Relaxed structures: PtAl

In PtAl, every Pt atom was replaced by Co, Ni or Ag. Each began in the structure of PtAl, and the atoms and the lattice relaxed within its symmetry.

NiAl (P213), relaxed in PBE:
{"group": "P2_13", "cell": {"a": 4.626}, "sites": [["Al", "4a", 0.1556, 0.3444, 0.6556], ["Ni", "4a", 0.1457, 0.1457, 0.1457]]}

AgAl (P213), unstable to distortion according to a learned potential, relaxed in PBE:
{"group": "P2_13", "cell": {"a": 5.154}, "sites": [["Ag", "4a", 0.1511, 0.1511, 0.1511], ["Al", "4a", 0.1493, 0.3507, 0.6493]]}

NiAl (P213), held on the lattice of PtAl, relaxed in PBE:
{"group": "P2_13", "cell": {"a": 4.916}, "sites": [["Al", "4a", 0.1572, 0.3428, 0.6572], ["Ni", "4a", 0.1412, 0.1412, 0.1412]]}
